Crystal record: SiPSe3 (C2/m)

This crystal was built from SnPS3 (C2/m) by replacing S by Se, then replacing Sn by Si.

How was it computed?
The geometry is from rev-vdW-DF2 (VASP, 500 eV cutoff) under symmetry constraints.

Computing times, on virtual CPUs of a shared server
Method | k-points | One run
rev-vdW-DF2 (VASP) | 5×5×5 | 3 min on 2 CPUs
One run is the wall time to compute the 10-atom cell from scratch, at fixed geometry with those k-points, plus any analysis of its bands, orbitals and charges, which differs between methods.

The cell's proportions changed by 23% as it relaxed. The density of states is a broadened average over interpolated bands, and can be 20% or more from the value at the Fermi level itself. The orbitals' densities at the program's own Fermi level add up to more than the rev-vdW-DF2 density of states. Two such values in three are over 10% too low, and some by half. The formation energy's elemental references include orthorhombic P.

Where are the atoms?
The crystal is monoclinic, C2/m (No. 12), with a = 7.202 Å, b = 10.428 Å, c = 6.719 Å, β = 113.3°. Its sites are P 4i (0.071, 0, 0.186); Se 4i (0.678, 0, 0.260), 8j (0.273, 0.1791, 0.229); Si 4g (0, 0.3404, 0).

What does the calculation predict?
Property | rev-vdW-DF2
Formation energy (eV/atom) | −0.050
Volume per atom (Å³) | 23.18
Density of states at E_F (states/eV per atom) | 0.19

It has no band gap in rev-vdW-DF2, and the states at the Fermi level are mainly Se p.